Relaxed structures: CdSnMgO3

Hydrostatic pressure was applied to CdSnMgO3. The atoms and the lattice relaxed at each pressure.

CdSnMgO3 (P4mm), at 2 GPa, relaxed in PBE+D3(BJ) (VASP):
{"group": "P4mm", "cell": {"a": 3.942, "c": 10.549}, "sites": [["Cd", "1a", 0, 0, 0.4658], ["Cd", "1a", 0, 0, 0.7564], ["Mg", "1b", 0.5, 0.5, 0.6155], ["Mg", "1b", 0.5, 0.5, 0.9376], ["O", "2c", 0, 0.5, 0.3553], ["O", "2c", 0, 0.5, 0.6437], ["O", "2c", 0, 0.5, 0.9472], ["Sn", "1a", 0, 0, 0.0672], ["Sn", "1b", 0.5, 0.5, 0.2651]]}

CdSnMgO3 (P4mm), at 4 GPa, relaxed in PBE+D3(BJ) (VASP):
{"group": "P4mm", "cell": {"a": 3.923, "c": 10.375}, "sites": [["Cd", "1a", 0, 0, 0.4676], ["Cd", "1a", 0, 0, 0.7596], ["Mg", "1b", 0.5, 0.5, 0.6145], ["Mg", "1b", 0.5, 0.5, 0.9381], ["O", "2c", 0, 0.5, 0.3539], ["O", "2c", 0, 0.5, 0.6432], ["O", "2c", 0, 0.5, 0.9466], ["Sn", "1a", 0, 0, 0.0702], ["Sn", "1b", 0.5, 0.5, 0.2628]]}

CdSnMgO3 (P4mm), at 6 GPa, relaxed in PBE+D3(BJ) (VASP):
{"group": "P4mm", "cell": {"a": 3.907, "c": 10.235}, "sites": [["Cd", "1a", 0, 0, 0.469], ["Cd", "1a", 0, 0, 0.7621], ["Mg", "1b", 0.5, 0.5, 0.6134], ["Mg", "1b", 0.5, 0.5, 0.9384], ["O", "2c", 0, 0.5, 0.3527], ["O", "2c", 0, 0.5, 0.6428], ["O", "2c", 0, 0.5, 0.9462], ["Sn", "1a", 0, 0, 0.0726], ["Sn", "1b", 0.5, 0.5, 0.2609]]}
